PdIn4Sb (C2/m)

PdIn4Sb was modelled from AgIn4Sb (C2/m; itself made from In by substitution) by replacing Ag by Pd.

Structure relaxed by PBEsol in our DFT code.

Computing times, on virtual CPUs of a shared AMD EPYC server
Method | k-points | One run
PBEsol (our DFT code) | 8×8×7 | 54 s on 1 CPU
TM (VASP) | 8×8×7 | not given
r2SCAN (GPAW) | 8×8×7 | not given
HSE06 (our DFT code) | 7×7×6 | 48 s on 6 CPUs
HISS+SOC (our DFT code) | 7×7×6 | 3.4 min on 16 CPUs
One run is the wall time to compute the 6-atom cell from scratch, at fixed geometry with those k-points, plus any analysis of its bands, orbitals and charges, which differs between methods.

The cell's proportions changed by 53% as it relaxed. A machine-learned potential finds that this structure, once disturbed, distorts and gains at least 83 meV per atom. The plasma energy is the unscreened one, from the bands' slopes on the Fermi surface, which was sampled on a fine grid of its own, and not on the k-mesh. It is not the plasmon's energy, which is shifted by transitions between bands. Among metals that have been measured, Drude fits to optical data mostly come within 10% of such values for simple and noble metals. They are up to about 40% lower for transition metals and their compounds, and lower still for strongly correlated ones. The mean over directions is a root mean square. The product ρλ of resistivity and mean free path follows from the Fermi surface alone, which was sampled on a fine grid of its own, and not on the k-mesh. It assumes one mean free path λ for all electrons, and gives neither ρ nor λ by itself. The smaller it is, the less resistivity a thin film's or wire's surfaces add. As a guide to real films it is rough: among metals that have been measured, fits to resistivity against thickness match it for some, and are larger for most, at times tenfold. The mean over directions is a harmonic one.

Monoclinic, C2/m (No. 12), with a = 6.181 Å, b = 11.351 Å, c = 4.538 Å, β = 116.3°
Pd 2d (0, 1/2, 1/2)
In 4g (0, 0.3649, 0), 4h (0, 0.1849, 1/2)
Sb 2a (0, 0, 0)

At 0 K, PBEsol finds it unstable, with imaginary vibration at the zone centre (down to 39i cm⁻¹).

Property | PBEsol
Formation energy (eV/atom) | −0.056
Volume per atom (Å³) | 23.78
Drude plasma energy (mean over directions), in eV | 6.77
Resistivity times mean free path, ρλ (mean over directions), in 10⁻¹⁶ Ω m² | 11.2

It has no band gap in PBEsol. It has none in HSE06 or HISS+SOC either. Local-orbital LDA in the program SIESTA has no result, as its relaxation didn't settle in 14 steps. r2SCAN in our DFT code has no result, as its relaxation didn't settle in 14 steps.